Relaxed structures: WPd7

In WPd7, every Pd atom was replaced by Ni, Cu or Pt. Each began in the structure of WPd7, and the atoms and the lattice relaxed within its symmetry.

WPd7 (I4/mmm), relaxed in vdW-DF3-opt1 (Quantum ESPRESSO):
{"group": "I4/mmm", "cell": {"a": 3.917, "c": 15.447}, "sites": [["Pd", "2b", 0, 0, 0.5], ["Pd", "4e", 0, 0, 0.2521], ["Pd", "8g", 0, 0.5, 0.1203], ["W", "2a", 0, 0, 0]]}

WPd7 (I4/mmm), relaxed in LAK (VASP):
{"group": "I4/mmm", "cell": {"a": 4.029, "c": 15.846}, "sites": [["Pd", "2b", 0, 0, 0.5], ["Pd", "4e", 0, 0, 0.2523], ["Pd", "8g", 0, 0.5, 0.118], ["W", "2a", 0, 0, 0]]}

WCu7 (I4/mmm), relaxed in PBEsol (VASP):
{"group": "I4/mmm", "cell": {"a": 4.142, "c": 11.173}, "sites": [["Cu", "2b", 0, 0, 0.5], ["Cu", "4e", 0, 0, 0.2493], ["Cu", "8g", 0, 0.5, 0.1299], ["W", "2a", 0, 0, 0]]}

WPt7 (I4/mmm), relaxed in vdW-DF3-opt1 (Quantum ESPRESSO):
{"group": "I4/mmm", "cell": {"a": 3.943, "c": 15.7}, "sites": [["Pt", "2b", 0, 0, 0.5], ["Pt", "4e", 0, 0, 0.2529], ["Pt", "8g", 0, 0.5, 0.1202], ["W", "2a", 0, 0, 0]]}

WPt7 (I4/mmm), relaxed in LAK (VASP):
{"group": "I4/mmm", "cell": {"a": 4.022, "c": 15.851}, "sites": [["Pt", "2b", 0, 0, 0.5], ["Pt", "4e", 0, 0, 0.254], ["Pt", "8g", 0, 0.5, 0.1179], ["W", "2a", 0, 0, 0]]}

WNi7 (I4/mmm), held on the lattice of WPd7, spin-polarized, relaxed in r2SCAN (VASP):
{"group": "I4/mmm", "cell": {"a": 3.931, "c": 15.494}, "sites": [["Ni", "2b", 0, 0, 0.5], ["Ni", "4e", 0, 0, 0.2622], ["Ni", "8g", 0, 0.5, 0.1117], ["W", "2a", 0, 0, 0]]}

WNi7 (I4/mmm), held on the lattice of WPd7, spin-polarized, relaxed in PBEsol (VASP):
{"group": "I4/mmm", "cell": {"a": 3.896, "c": 15.366}, "sites": [["Ni", "2b", 0, 0, 0.5], ["Ni", "4e", 0, 0, 0.2624], ["Ni", "8g", 0, 0.5, 0.1135], ["W", "2a", 0, 0, 0]]}
